Relaxed structures: Ta2Co

In Ta2Co, one Co atom in 8 was replaced by Li, Cd or Sn. All runs used one cell of 24 atoms, in which the atoms and the lattice relaxed.

Li substituting for Co in Ta2Co (I4/mcm), 1 in 8, relaxed in r2SCAN:
{"group": "I422", "cell": {"a": 8.619, "c": 9.917}, "sites": [["Co", "2b", 0, 0, 0.5], ["Co", "4c", 0, 0.5, 0], ["Co", "4d", 0, 0.5, 0.25], ["Co", "4e", 0, 0, 0.2526], ["Li", "2a", 0, 0, 0], ["Ta", "16k", 0.0869, 0.2538, 0.8728], ["Ta", "16k", 0.0913, 0.2499, 0.3764]]}

Li substituting for Co in Ta2Co (I4/mcm), 1 in 8, relaxed in PBEsol:
{"group": "I422", "cell": {"a": 8.584, "c": 9.835}, "sites": [["Co", "2b", 0, 0, 0.5], ["Co", "4c", 0, 0.5, 0], ["Co", "4d", 0, 0.5, 0.25], ["Co", "4e", 0, 0, 0.2527], ["Li", "2a", 0, 0, 0], ["Ta", "16k", 0.0871, 0.2526, 0.8727], ["Ta", "16k", 0.0918, 0.2504, 0.3765]]}

Li substituting for Co in Ta2Co (I4/mcm), 1 in 8, relaxed in HSE06:
{"group": "I422", "cell": {"a": 8.59, "c": 9.964}, "sites": [["Co", "2b", 0, 0, 0.5], ["Co", "4c", 0, 0.5, 0], ["Co", "4d", 0, 0.5, 0.25], ["Co", "4e", 0, 0, 0.2523], ["Li", "2a", 0, 0, 0], ["Ta", "16k", 0.0867, 0.2567, 0.8736], ["Ta", "16k", 0.0906, 0.2482, 0.3757]]}

Cd substituting for Co in Ta2Co (I4/mcm), 1 in 8, relaxed in r2SCAN:
{"group": "I422", "cell": {"a": 8.731, "c": 9.931}, "sites": [["Cd", "2a", 0, 0, 0], ["Co", "2b", 0, 0, 0.5], ["Co", "4c", 0, 0.5, 0], ["Co", "4d", 0, 0.5, 0.25], ["Co", "4e", 0, 0, 0.2543], ["Ta", "16k", 0.0898, 0.2648, 0.8711], ["Ta", "16k", 0.0903, 0.246, 0.3746]]}

Cd substituting for Co in Ta2Co (I4/mcm), 1 in 8, relaxed in PBEsol:
{"group": "I422", "cell": {"a": 8.695, "c": 9.845}, "sites": [["Cd", "2a", 0, 0, 0], ["Co", "2b", 0, 0, 0.5], ["Co", "4c", 0, 0.5, 0], ["Co", "4d", 0, 0.5, 0.25], ["Co", "4e", 0, 0, 0.2549], ["Ta", "16k", 0.0902, 0.2634, 0.8707], ["Ta", "16k", 0.0908, 0.247, 0.3749]]}

Cd substituting for Co in Ta2Co (I4/mcm), 1 in 8, relaxed in HSE06:
{"group": "I422", "cell": {"a": 8.707, "c": 9.986}, "sites": [["Cd", "2a", 0, 0, 0], ["Co", "2b", 0, 0, 0.5], ["Co", "4c", 0, 0.5, 0], ["Co", "4d", 0, 0.5, 0.25], ["Co", "4e", 0, 0, 0.2531], ["Ta", "16k", 0.0891, 0.2434, 0.3734], ["Ta", "16k", 0.0895, 0.2678, 0.8724]]}

Sn substituting for Co in Ta2Co (I4/mcm), 1 in 8, relaxed in r2SCAN:
{"group": "I422", "cell": {"a": 8.743, "c": 9.97}, "sites": [["Co", "2b", 0, 0, 0.5], ["Co", "4c", 0, 0.5, 0], ["Co", "4d", 0, 0.5, 0.25], ["Co", "4e", 0, 0, 0.2572], ["Sn", "2a", 0, 0, 0], ["Ta", "16k", 0.09, 0.2663, 0.8707], ["Ta", "16k", 0.09, 0.2462, 0.3746]]}

Sn substituting for Co in Ta2Co (I4/mcm), 1 in 8, relaxed in PBEsol:
{"group": "I422", "cell": {"a": 8.709, "c": 9.881}, "sites": [["Co", "2b", 0, 0, 0.5], ["Co", "4c", 0, 0.5, 0], ["Co", "4d", 0, 0.5, 0.25], ["Co", "4e", 0, 0, 0.2575], ["Sn", "2a", 0, 0, 0], ["Ta", "16k", 0.0903, 0.2473, 0.375], ["Ta", "16k", 0.0904, 0.2649, 0.8701]]}

Sn substituting for Co in Ta2Co (I4/mcm), 1 in 8, relaxed in HSE06:
{"group": "I422", "cell": {"a": 8.737, "c": 9.979}, "sites": [["Co", "2b", 0, 0, 0.5], ["Co", "4c", 0, 0.5, 0], ["Co", "4d", 0, 0.5, 0.25], ["Co", "4e", 0, 0, 0.2543], ["Sn", "2a", 0, 0, 0], ["Ta", "16k", 0.0889, 0.2433, 0.3732], ["Ta", "16k", 0.0903, 0.2699, 0.8723]]}
